Monoclinic HfTi2Ru6Fe3C3 from first principles

This crystal was derived from HfRu2FeC (P4/mmm) by replacing 66.7% of the Hf by Ti in an ordered pattern.

Method
VASP relaxed the cell in r2SCAN, with PBE PAW potentials (C, Ti_sv, Fe, Ru_pv, Hf_pv), a 520 eV cutoff, Gaussian smearing of 0.1 eV. That geometry also served for vdW-DF2 (VASP). A copy was also relaxed with PBEsol (VASP) and the machine-learned potential PET-OMat-S.

Computing times, on virtual CPUs of a shared Intel Xeon server
Method | k-points | One run
r2SCAN (VASP) | 6×6×4 | not given
r2SCAN (GPAW) | 6×6×4 | 6.8 min on 8 CPUs
PBEsol (VASP) | 6×6×4 | not given
vdW-DF2 (VASP) | 6×6×4 | not given
PET-OMat-S | n/a | under 1 s on 1 CPU
One run is the wall time to compute the 15-atom cell from scratch, at fixed geometry with those k-points, plus any analysis of its bands, orbitals and charges, which differs between methods.

The properties listed below are for a state with no moment on Fe. The formation energy's elemental references include diamond-cubic C. vdW-DF2 is the second nonlocal van der Waals functional, made for molecules. The density of states is a broadened average over interpolated bands, and can be 20% or more from the value at the Fermi level itself.

Structure
The crystal is monoclinic, C2/m (No. 12), with a = 9.466 Å, b = 5.681 Å, c = 6.823 Å, β = 93.2°. Its sites are C 2c (0, 0, 1/2), 4i (0.667, 0, 0.167); Fe 4i (0.168, 0, 0.664), 2b (0, 1/2, 0); Ru 8j (0.085, 0.253, 0.338), 4e (1/4, 1/4, 0); Ti 4i (0.333, 0, 0.333); Hf 2a (0, 0, 0).

Properties
Formation energy (eV/atom): r2SCAN gives −0.198, PBEsol gives −0.303, PET-OMat-S gives −0.271
Volume per atom (Å³): r2SCAN gives 12.21, PBEsol gives 12.01, PET-OMat-S gives 12.37
Bulk modulus (GPa): PET-OMat-S gives 242
Density of states within 0.4 eV of E_F (states/eV per atom): r2SCAN gives 0.42, PBEsol gives 0.48, vdW-DF2 gives 0.49

It has no band gap in r2SCAN, and the states at the Fermi level are mainly Fe d and Ru d.

Stability
At 0 K, PET-OMat-S finds no imaginary vibration at the zone centre.